Li3Fe3SbO8 (C2/m)

The starting structure is Materials Project mp-772131.

VASP relaxed the atoms and the lattice in PBE+U, with PBE PAW potentials (Li_sv, O, Fe_pv, Sb), a 520 eV cutoff, Gaussian smearing of 0.05 eV, U = 5.3 eV on Fe d and 5×5×5 k-points along the computed cell's own vectors. r2SCAN was run once at that geometry, with no U, from the same starting spins. The spins are collinear and spin–orbit coupling is left out, so no moment has an orbital part. An atom's moment is the part within a sphere round it, so the atoms' moments needn't add up to the cell's. In a test, such moments on V to Ni lay typically 0.2 to 0.4 μB from measured ordered moments. In a test, a search of spin orders like the one below ended with antiparallel spins for three in four known antiferromagnets, and with parallel ones for seven in eight ferromagnets.

Computing times, on virtual CPUs of a shared server
Method | k-points | Work | Runs | Total CPU time
PBE+U (VASP) | 5×5×5 | 1 cell of 15 atoms, relaxed | 10 | 3.7 h
r2SCAN (VASP) | 5×5×5 | 1 cell of 15 atoms, fixed geometry | 1 | 3.5 h
A total includes any relaxation, mostly from another method's geometry, and further runs for band edges, spin states, other properties or references, whose cells and meshes can differ.

The PBE+U formation energy is against the pure elements, each relaxed by the same method but with no U on Fe. It includes the fitted corrections of Wang et al. (2021) that the Materials Project uses: −0.687 eV for each O and −2.256 eV for each Fe. In a test on known compounds, such values lay typically 0.05 eV per atom from measured enthalpies, and over 0.18 in one case of ten. It doesn't show whether the crystal is stable against other compounds.

Property | Method and value
Net spin moment of the 15-atom cell | PBE+U gives 4.00 μB, r2SCAN gives 4.46 μB
Formation energy | PBE+U gives −1.919 eV/atom
Volume | PBE+U gives 10.74 Å³ per atom

In PBE+U the state given has antiparallel spins that don't cancel, and a gap at the computed k-points. Its spins started with sizes of 5 μB on Fe. The crystal was first relaxed from a start with parallel spins, and two other patterns of signs were then tried at that geometry. The lower lay 5 meV per atom of Fe below the first state, so it was relaxed in its turn and is the one given. The first had parallel spins, with a net moment of 14.00 μB for this cell. So small a difference leaves the true order open. The relaxation kept the symmetry of the atoms and their starting spins. Any distortions of under 0.02 Å were then averaged out.

The crystal is monoclinic (C2/m). Its 15-atom cell in JSON:
{"lattice_angstrom": [[5.2265, -3.0914, -0.0573], [5.2265, 3.0914, -0.0573], [-3.5071, 0.0, 5.022]], "species": ["Li", "Li", "Li", "O", "O", "O", "O", "O", "O", "O", "O", "Fe", "Fe", "Fe", "Sb"], "fractional": [[0.5, 0.0, 0.0], [0.0, 0.0, 0.5], [0.0, 0.5, 0.0], [0.2553, 0.2553, 0.7224], [0.2353, 0.7779, 0.2376], [0.762, 0.762, 0.7525], [0.7447, 0.7447, 0.2776], [0.7779, 0.2353, 0.2376], [0.7647, 0.2221, 0.7624], [0.238, 0.238, 0.2475], [0.2221, 0.7647, 0.7624], [0.0, 0.5, 0.5], [0.5, 0.5, 0.0], [0.5, 0.0, 0.5], [0.0, 0.0, 0.0]]}

Spin moments in μB, in the same order of atoms:
PBE+U: 0.00 0.00 0.00 0.03 −0.05 0.00 0.03 0.10 −0.05 0.00 0.10 4.29 3.73 −4.28 0.00
r2SCAN: 0.00 0.00 0.00 0.09 −0.01 0.00 0.09 0.14 −0.01 0.00 0.14 4.05 3.88 −4.03 0.00